Crystal record: Pt6HgSn (R-3m)

Pt6HgSn was modelled from Ni6HgSn (R-3m; itself made from Cu3Sn by substitution) by replacing Ni by Pt.

PBEsol: plane-wave DFT (VASP), gave the structure
SevenNet-l3i5: machine-learned potential, relaxed for itself

Computing times, on virtual CPUs of a shared server
Method | k-points | One run
PBEsol (VASP) | 10×10×10 | 2.3 min on 6 CPUs
SevenNet-l3i5 | n/a | under 1 s on 1 CPU
One run is the wall time to compute the 8-atom cell from scratch, at fixed geometry with those k-points, plus any analysis of its bands, orbitals and charges, which differs between methods.

A machine-learned potential finds that this structure, once disturbed, distorts and gains at least 35 meV per atom. The density of states is a broadened average over interpolated bands, and can be 20% or more from the value at the Fermi level itself.

data_Pt6HgSn
_symmetry_space_group_name_H-M 'R-3m'
_symmetry_Int_Tables_number 166
_cell_length_a 4.516
_cell_length_b 4.516
_cell_length_c 22.123
_cell_angle_alpha 90
_cell_angle_beta 90
_cell_angle_gamma 120
loop_
_atom_site_label
_atom_site_fract_x
_atom_site_fract_y
_atom_site_fract_z
Pt1 0 0 0.2541
Pt2 0 0 0.1289
Pt3 0 0 0.3798
Sn1 0 0 0.5
Hg1 0 0 0

Formation energy (eV/atom): PBEsol gives −0.089, SevenNet-l3i5 gives −0.103
Volume per atom (Å³): PBEsol gives 16.28, SevenNet-l3i5 gives 17.00
Density of states at E_F (states/eV per atom): PBEsol gives 0.52

It has no band gap in PBEsol, and the states at the Fermi level are mainly Pt d.

At 0 K, SevenNet-l3i5 finds it unstable against strain.